Relaxed structures: Ni2AgIn

In Ni2AgIn, a fraction x of the Ag atoms was replaced by Cu. Every composition used one cell of 12 atoms with 3 of these sites, and the atoms and the lattice relaxed.

Ni2AgIn (P-6m2), relaxed in r2SCAN (VASP):
{"group": "P-6m2", "cell": {"a": 5.046, "c": 8.792}, "sites": [["Ag", "1a", 0, 0, 0], ["Ag", "2i", "2/3", "1/3", 0.1688], ["In", "1b", 0, 0, 0.5], ["In", "1c", "1/3", "2/3", 0], ["In", "1d", "1/3", "2/3", 0.5], ["Ni", "6n", 0.166, 0.3321, 0.2533]]}

Ni6CuAg2In3 (P-6m2), relaxed in r2SCAN (VASP):
{"group": "P-6m2", "cell": {"a": 5.04, "c": 8.593}, "sites": [["Ag", "2i", "2/3", "1/3", 0.1677], ["Cu", "1a", 0, 0, 0], ["In", "1b", 0, 0, 0.5], ["In", "1c", "1/3", "2/3", 0], ["In", "1d", "1/3", "2/3", 0.5], ["Ni", "6n", 0.1633, 0.3265, 0.2467]]}

Ni6Cu2AgIn3 (P-6m2), relaxed in r2SCAN (VASP):
{"group": "P-6m2", "cell": {"a": 4.934, "c": 8.851}, "sites": [["Ag", "1a", 0, 0, 0], ["Cu", "2i", "2/3", "1/3", 0.2291], ["In", "1b", 0, 0, 0.5], ["In", "1c", "1/3", "2/3", 0], ["In", "1d", "1/3", "2/3", 0.5], ["Ni", "6n", 0.166, 0.3321, 0.2514]]}

Ni2CuIn (P-6m2), relaxed in r2SCAN (VASP):
{"group": "P-6m2", "cell": {"a": 4.909, "c": 8.667}, "sites": [["Cu", "1a", 0, 0, 0], ["Cu", "2i", "2/3", "1/3", 0.2109], ["In", "1b", 0, 0, 0.5], ["In", "1c", "1/3", "2/3", 0], ["In", "1d", "1/3", "2/3", 0.5], ["Ni", "6n", 0.1638, 0.3277, 0.2445]]}
